Relaxed structures: La2Ni2Ga

In La2Ni2Ga, one Ga atom in 6 was replaced by Zn, Cd or In. All runs used one cell of 30 atoms, in which the atoms and the lattice relaxed.

La2Ni2Ga (C2/c), relaxed in HSE06:
{"group": "C2/c", "cell": {"a": 9.61, "b": 5.527, "c": 8.056, "beta": 105.66}, "sites": [["Ga", "4e", 0, 0.3498, 0.75], ["La", "8f", 0.1462, 0.1622, 0.1479], ["Ni", "8f", 0.1318, 0.3663, 0.5032]]}

Zn substituting for Ga in La2Ni2Ga (C2/c), 1 in 6, relaxed in r2SCAN:
30
Lattice="-2.0702 0 7.7308 9.5193 0 -0.0303 4.7596 8.3383 -0.0152" pbc="T T T"
Ni 5.998 0.749 0.008
Ni 10.787 3.525 -0.018
Ni 6.039 6.309 -0.008
La 1.095 0.879 1.134
La 5.856 3.673 1.113
La 10.605 6.44 1.113
Zn 4.242 0.79 1.918
Ga 9.002 3.58 1.902
Ga 4.242 6.37 1.918
La 7.389 0.879 2.701
La 2.628 3.673 2.722
La 7.399 6.44 2.692
Ni 2.486 0.749 3.827
Ni 7.216 3.525 3.822
Ni 11.964 6.309 3.813
Ni 0.235 2.025 3.877
Ni 4.992 4.811 3.853
Ni 9.736 7.573 3.89
La 4.808 1.912 4.995
La 9.567 4.677 4.974
La 4.812 7.464 4.973
Ga 7.967 1.973 5.768
Ga 3.207 4.756 5.783
Ga 7.967 7.535 5.768
La 1.605 1.912 6.571
La 6.366 4.677 6.561
La 11.121 7.464 6.562
Ni 6.197 7.573 7.646
Ni 6.179 2.025 7.689
Ni 1.422 4.811 7.713

Zn substituting for Ga in La2Ni2Ga (C2/c), 1 in 6, relaxed in PBEsol:
30
Lattice="-2.0241 0 7.614 9.4132 0 -0.0016 4.7066 8.2346 -0.0008" pbc="T T T"
Ni 5.941 0.742 0.026
Ni 10.668 3.487 0.022
Ni 5.963 6.231 0.021
La 1.09 0.846 1.122
La 5.795 3.599 1.116
La 10.492 6.34 1.128
Zn 4.201 0.78 1.903
Ga 8.907 3.529 1.902
Ga 4.201 6.282 1.903
La 7.311 0.846 2.683
La 2.606 3.599 2.69
La 7.323 6.34 2.675
Ni 2.46 0.742 3.78
Ni 0.242 1.996 3.829
Ni 7.147 3.487 3.782
Ni 4.945 4.748 3.824
Ni 11.851 6.231 3.783
Ni 9.647 7.479 3.862
La 4.773 1.908 4.938
La 9.478 4.644 4.928
La 4.778 7.392 4.921
Ga 7.895 1.957 5.709
Ga 3.188 4.703 5.71
Ga 7.895 7.445 5.709
La 1.604 1.908 6.481
La 6.312 4.644 6.49
La 11.012 7.392 6.497
Ni 6.135 1.996 7.591
Ni 1.432 4.748 7.596
Ni 6.143 7.479 7.556

Zn substituting for Ga in La2Ni2Ga (C2/c), 1 in 6, relaxed in HSE06:
30
Lattice="-2.1222 0 7.7629 9.6323 0 -0.0642 4.8162 8.2888 -0.0321" pbc="T T T"
Ni 10.911 3.5 -0.052
Ni 6.073 0.748 -0.012
Ni 6.097 6.271 -0.021
La 1.094 0.899 1.13
La 5.928 3.681 1.092
La 10.733 6.424 1.069
Zn 4.286 0.813 1.909
Ga 9.102 3.595 1.876
Ga 4.286 6.362 1.909
La 7.477 0.899 2.687
La 2.643 3.681 2.725
La 7.471 6.424 2.684
Ni 2.498 0.748 3.829
Ni 7.292 3.5 3.805
Ni 12.107 6.271 3.774
Ni 0.205 2.019 3.897
Ni 5.024 4.78 3.852
Ni 9.83 7.521 3.879
La 4.845 1.877 4.998
La 9.662 4.626 4.958
La 4.85 7.393 4.977
Ga 8.041 1.931 5.758
Ga 3.224 4.693 5.79
Ga 8.041 7.46 5.758
La 11.231 7.393 6.538
La 1.604 1.877 6.582
La 6.419 4.626 6.558
Ni 6.251 7.521 7.637
Ni 6.244 2.019 7.683
Ni 1.425 4.78 7.728

Cd substituting for Ga in La2Ni2Ga (C2/c), 1 in 6, relaxed in r2SCAN:
30
Lattice="-2.0872 0 7.7455 9.6099 0 -0.0276 4.805 8.3601 -0.0138" pbc="T T T"
Ni 10.899 3.55 -0.018
Ni 6.043 6.286 0.006
La 1.059 0.893 1.118
La 5.937 3.716 1.112
La 10.713 6.453 1.08
Cd 4.283 0.849 1.923
Ga 9.088 3.614 1.909
Ga 4.283 6.383 1.923
La 7.507 0.893 2.728
La 2.63 3.716 2.734
La 7.464 6.453 2.738
Ni 7.277 3.55 3.835
Ni 12.133 6.286 3.812
Ni 2.349 0.786 3.913
Ni 0.185 2.061 3.88
Ni 5.039 4.823 3.866
Ni 9.93 7.487 3.946
La 4.855 1.908 5.027
La 9.663 4.69 5
La 4.855 7.473 5.002
Ga 8.045 1.986 5.781
Ga 3.24 4.757 5.795
Ga 8.045 7.563 5.781
La 1.624 1.908 6.564
La 6.426 4.69 6.563
La 11.234 7.473 6.561
Ni 6.159 7.487 7.617
Ni 4.13 0.786 7.678
Ni 6.294 2.061 7.711
Ni 1.44 4.823 7.724

Cd substituting for Ga in La2Ni2Ga (C2/c), 1 in 6, relaxed in PBEsol:
30
Lattice="-2.0417 0 7.6358 9.4884 0 -0.0035 4.7442 8.2517 -0.0018" pbc="T T T"
Ni 10.759 3.503 0.018
Ni 5.973 6.216 0.027
La 1.056 0.855 1.11
La 5.867 3.641 1.109
La 10.583 6.348 1.097
Cd 4.234 0.835 1.907
Ga 8.978 3.56 1.905
Ga 4.234 6.293 1.907
La 7.411 0.855 2.705
La 2.601 3.641 2.705
La 7.373 6.348 2.714
Ni 0.196 2.028 3.835
Ni 7.197 3.503 3.793
Ni 4.983 4.755 3.834
Ni 11.983 6.216 3.784
Ni 2.35 0.769 3.854
Ni 9.793 7.408 3.92
La 4.808 7.398 4.946
La 4.811 1.906 4.971
La 9.556 4.651 4.954
Ga 7.957 1.964 5.723
Ga 3.213 4.701 5.725
Ga 7.957 7.468 5.723
La 1.615 1.906 6.479
La 6.358 4.651 6.492
La 11.106 7.398 6.501
Ni 6.121 7.408 7.527
Ni 4.076 0.769 7.596
Ni 6.23 2.028 7.615
Ni 1.443 4.755 7.616

Cd substituting for Ga in La2Ni2Ga (C2/c), 1 in 6, relaxed in HSE06:
30
Lattice="-2.1399 0 7.7833 9.7082 0 -0.0667 4.8541 8.3079 -0.0333" pbc="T T T"
Ni 11.009 3.522 -0.06
Ni 6.101 6.254 -0.01
La 10.822 6.429 1.037
La 1.062 0.914 1.119
La 5.997 3.717 1.091
Cd 4.319 0.87 1.912
Ga 9.173 3.627 1.879
Ga 4.319 6.376 1.912
La 7.576 0.914 2.706
La 2.642 3.717 2.734
La 7.524 6.429 2.722
Ni 7.338 3.522 3.818
Ni 12.246 6.254 3.768
Ni 2.391 0.768 3.904
Ni 0.167 2.048 3.901
Ni 5.053 4.795 3.869
Ni 9.978 7.446 3.937
La 4.883 1.876 5.036
La 9.74 4.638 4.98
La 4.879 7.408 5.004
Ga 8.103 1.94 5.771
Ga 3.249 4.697 5.804
Ga 8.103 7.48 5.771
La 11.328 7.408 6.537
La 1.615 1.876 6.572
La 6.466 4.638 6.561
Ni 6.228 7.446 7.604
Ni 4.108 0.768 7.705
Ni 6.331 2.048 7.707
Ni 1.445 4.795 7.739

In substituting for Ga in La2Ni2Ga (C2/c), 1 in 6, relaxed in r2SCAN:
30
Lattice="-2.0889 0 7.7532 9.6232 0 -0.0262 4.8116 8.3624 -0.0131" pbc="T T T"
Ni 10.9 3.551 -0.012
Ni 6.02 6.277 0.012
La 1.055 0.889 1.123
La 5.943 3.704 1.119
La 10.732 6.452 1.065
In 4.289 0.847 1.925
Ga 9.101 3.617 1.912
Ga 4.289 6.373 1.925
La 7.524 0.889 2.727
La 2.636 3.704 2.732
La 7.47 6.452 2.759
Ni 7.302 3.551 3.836
Ni 12.182 6.277 3.812
Ni 2.33 0.795 3.921
Ni 0.166 2.078 3.888
Ni 5.04 4.824 3.884
Ni 9.987 7.496 3.898
La 4.87 1.897 5.038
La 9.682 4.703 5.006
La 4.866 7.474 5.025
Ga 8.057 1.994 5.789
Ga 3.245 4.761 5.802
Ga 8.057 7.566 5.789
La 1.62 1.897 6.566
La 6.432 4.703 6.571
La 11.247 7.474 6.553
Ni 4.16 0.795 7.683
Ni 6.324 2.078 7.716
Ni 1.45 4.824 7.72
Ni 6.126 7.496 7.68

In substituting for Ga in La2Ni2Ga (C2/c), 1 in 6, relaxed in PBEsol:
30
Lattice="-2.0444 0 7.6479 9.4949 0 -0.0051 4.7475 8.2553 -0.0026" pbc="T T T"
Ni 10.758 3.502 0.018
Ni 5.964 6.218 0.027
La 1.047 0.854 1.111
La 5.869 3.641 1.112
La 10.595 6.344 1.085
In 4.236 0.834 1.909
Ga 8.984 3.565 1.907
Ga 4.236 6.29 1.909
La 7.425 0.854 2.708
La 2.604 3.641 2.707
La 7.373 6.344 2.729
Ni 0.187 2.038 3.843
Ni 7.21 3.502 3.796
Ni 4.983 4.756 3.846
Ni 12.003 6.218 3.787
Ni 2.342 0.771 3.858
Ni 9.811 7.42 3.893
La 4.819 1.898 4.984
La 9.565 4.657 4.963
La 4.811 7.399 4.964
Ga 7.962 1.968 5.731
Ga 3.214 4.706 5.733
Ga 7.962 7.472 5.731
La 1.61 1.898 6.483
La 6.358 4.657 6.499
La 11.112 7.399 6.498
Ni 4.087 0.771 7.609
Ni 6.241 2.038 7.624
Ni 1.446 4.756 7.62
Ni 6.112 7.42 7.569

In substituting for Ga in La2Ni2Ga (C2/c), 1 in 6, relaxed in HSE06:
30
Lattice="-2.1345 0 7.7932 9.6956 0 -0.0635 4.8478 8.3148 -0.0317" pbc="T T T"
Ni 10.971 3.525 -0.051
Ni 6.078 6.256 -0.007
La 10.809 6.435 1.038
La 1.063 0.912 1.123
La 5.979 3.71 1.101
In 4.314 0.878 1.917
Ga 9.162 3.621 1.885
Ga 4.314 6.37 1.917
La 7.565 0.912 2.71
La 2.649 3.71 2.732
La 7.515 6.435 2.732
Ni 7.353 3.525 3.821
Ni 12.246 6.256 3.777
Ni 2.396 0.762 3.91
Ni 0.165 2.054 3.907
Ni 5.048 4.802 3.887
Ni 9.976 7.478 3.898
La 4.888 1.865 5.049
La 9.733 4.648 4.987
La 4.881 7.409 5.02
Ga 8.095 1.946 5.781
Ga 3.247 4.711 5.813
Ga 8.095 7.485 5.781
La 11.308 7.409 6.543
La 1.606 1.865 6.578
La 6.457 4.648 6.576
Ni 4.098 0.762 7.717
Ni 6.328 2.054 7.719
Ni 1.446 4.802 7.74
Ni 6.214 7.478 7.664
